La2FeCo17Ge8 (Fmmm)

The starting structure is that of Nd2FeCo17Si8 (Fmmm), with Nd replaced by La, and Si replaced by Ge.

VASP relaxed the atoms and the lattice in PBE, with PBE PAW potentials (Fe_pv, Co, Ge_d, La), a 520 eV cutoff, Gaussian smearing of 0.1 eV and 4×4×4 k-points along the computed cell's own vectors. The spins are collinear and spin–orbit coupling is left out, so no moment has an orbital part. An atom's moment is the part within a sphere round it, so the atoms' moments needn't add up to the cell's. In a test, such moments on V to Ni lay typically 0.2 to 0.4 μB from measured ordered moments.

Computing times, on virtual CPUs of a shared server
Method | k-points | Work | Runs | Total CPU time
PBE (VASP) | 4×4×4 | 1 cell of 28 atoms, relaxed | 2 | 3.9 h
A total includes any relaxation, mostly from another method's geometry, and further runs for band edges, spin states, other properties or references, whose cells and meshes can differ.

The PBE formation energy is against the pure elements, each relaxed by the same method, and has no fitted corrections. In a test on known compounds, such values lay typically 0.05 eV per atom from measured enthalpies, and over 0.18 in one case of ten. It doesn't show whether the crystal is stable against other compounds.

The crystal is orthorhombic (Fmmm). Its 28-atom cell in JSON:
{"lattice_angstrom": [[0.0, 5.6387, 5.9441], [5.5634, 0.0, 5.9441], [5.5634, 5.6387, 0.0]], "species": ["Fe", "Co", "Co", "Co", "Co", "Co", "Co", "Co", "Co", "Co", "Co", "Co", "Co", "Co", "Co", "Co", "Co", "Co", "Ge", "Ge", "Ge", "Ge", "Ge", "Ge", "Ge", "Ge", "La", "La"], "fractional": [[0.0, 0.0, 0.0], [0.5545, 0.7978, 0.2022], [0.7978, 0.5545, 0.4455], [0.2986, 0.0589, 0.7014], [0.0589, 0.2986, 0.9411], [0.4455, 0.2022, 0.7978], [0.2022, 0.4455, 0.5545], [0.7014, 0.9411, 0.2986], [0.9411, 0.7014, 0.0589], [0.9369, 0.0631, 0.2979], [0.0631, 0.9369, 0.7021], [0.5649, 0.4351, 0.7998], [0.4351, 0.5649, 0.2002], [0.7998, 0.2002, 0.5649], [0.2002, 0.7998, 0.4351], [0.2979, 0.7021, 0.9369], [0.7021, 0.2979, 0.0631], [0.5, 0.5, 0.5], [0.3025, 0.9517, 0.0483], [0.9517, 0.3025, 0.6975], [0.4503, 0.7988, 0.5497], [0.7988, 0.4503, 0.2012], [0.6975, 0.0483, 0.9517], [0.0483, 0.6975, 0.3025], [0.5497, 0.2012, 0.4503], [0.2012, 0.5497, 0.7988], [0.25, 0.25, 0.25], [0.75, 0.75, 0.75]]}

Spin moments in μB, in the same order of atoms:
PBE: 2.12 0.49 0.49 0.51 0.51 0.49 0.49 0.51 0.51 1.25 1.25 1.23 1.23 1.23 1.23 1.25 1.25 0.71 −0.04 −0.04 −0.04 −0.04 −0.04 −0.04 −0.04 −0.04 −0.06 −0.06

Property | Method and value
Net spin moment of the 28-atom cell | PBE gives 15.88 μB
Formation energy | PBE gives −0.265 eV/atom
Volume | PBE gives 13.32 Å³ per atom

In PBE the state given has parallel spins, and no gap or one of under 0.1 eV. Its spins started with sizes of 3 μB on Fe and 2.5 μB on Co. The crystal was relaxed from a start with parallel spins. No other order was tried, so the true one is left open. The relaxation kept the symmetry of the atoms and their starting spins. Any distortions of under 0.02 Å were then averaged out.